Relaxed structures: ZrSnPtS6

In ZrSnPtS6, a fraction x of the S atoms was replaced by Se. Every composition used one cell of 9 atoms with 6 of these sites, and the atoms and the lattice relaxed.

ZrSnPtS6 (Cm), relaxed in rev-vdW-DF2 (VASP):
{"group": "Cm", "cell": {"a": 18.23, "b": 3.638, "c": 5.746, "beta": 90.78}, "sites": [["Pt", "2a", 0.4938, 0.5, 0.994], ["S", "2a", 0.0447, 0.5, 0.2178], ["S", "2a", 0.099, 0, 0.7478], ["S", "2a", 0.2214, 0, 0.2567], ["S", "2a", 0.2834, 0.5, 0.7528], ["S", "2a", 0.393, 0.5, 0.283], ["S", "2a", 0.4507, 0, 0.7406], ["Sn", "2a", 0.1677, 0.5, 0.9942], ["Zr", "2a", 0.3463, 0, 0.0132]]}

ZrSnPtSeS5 (Cm), relaxed in rev-vdW-DF2 (VASP):
{"group": "Cm", "cell": {"a": 18.281, "b": 3.67, "c": 5.858, "beta": 91.17}, "sites": [["Pt", "2a", 0.4944, 0.5, 0.9952], ["S", "2a", 0.0455, 0.5, 0.2157], ["S", "2a", 0.0995, 0, 0.7574], ["S", "2a", 0.2225, 0, 0.2561], ["S", "2a", 0.2819, 0.5, 0.7618], ["S", "2a", 0.3939, 0.5, 0.276], ["Se", "2a", 0.4499, 0, 0.7212], ["Sn", "2a", 0.1676, 0.5, 0.9996], ["Zr", "2a", 0.3447, 0, 0.017]]}

ZrSnPtSe4S2 (Cm), relaxed in rev-vdW-DF2 (VASP):
{"group": "Cm", "cell": {"a": 18.635, "b": 3.753, "c": 6.021, "beta": 91.68}, "sites": [["Pt", "2a", 0.4922, 0.5, 0.9955], ["S", "2a", 0.096, 0, 0.7667], ["S", "2a", 0.3937, 0.5, 0.2664], ["Se", "2a", 0.0453, 0.5, 0.2295], ["Se", "2a", 0.2243, 0, 0.2644], ["Se", "2a", 0.2823, 0.5, 0.7424], ["Se", "2a", 0.4494, 0, 0.7271], ["Sn", "2a", 0.1674, 0.5, 0.9909], ["Zr", "2a", 0.3495, 0, 0.017]]}

ZrSnPtSe5S (Cm), relaxed in rev-vdW-DF2 (VASP):
{"group": "Cm", "cell": {"a": 18.881, "b": 3.765, "c": 5.922, "beta": 90.4}, "sites": [["Pt", "2a", 0.4907, 0.5, 0.9924], ["S", "2a", 0.4508, 0, 0.7498], ["Se", "2a", 0.0432, 0.5, 0.2242], ["Se", "2a", 0.0973, 0, 0.7287], ["Se", "2a", 0.2217, 0, 0.2617], ["Se", "2a", 0.2865, 0.5, 0.7417], ["Se", "2a", 0.3912, 0.5, 0.3024], ["Sn", "2a", 0.1675, 0.5, 0.9869], ["Zr", "2a", 0.3511, 0, 0.0121]]}

ZrSnPtSe6 (Cm), relaxed in rev-vdW-DF2 (VASP):
{"group": "Cm", "cell": {"a": 18.919, "b": 3.798, "c": 6.02, "beta": 90.54}, "sites": [["Pt", "2a", 0.4913, 0.5, 0.9941], ["Se", "2a", 0.0438, 0.5, 0.2219], ["Se", "2a", 0.0982, 0, 0.7379], ["Se", "2a", 0.2222, 0, 0.2617], ["Se", "2a", 0.2855, 0.5, 0.7491], ["Se", "2a", 0.3915, 0.5, 0.2964], ["Se", "2a", 0.4505, 0, 0.7312], ["Sn", "2a", 0.1677, 0.5, 0.9918], ["Zr", "2a", 0.3492, 0, 0.016]]}
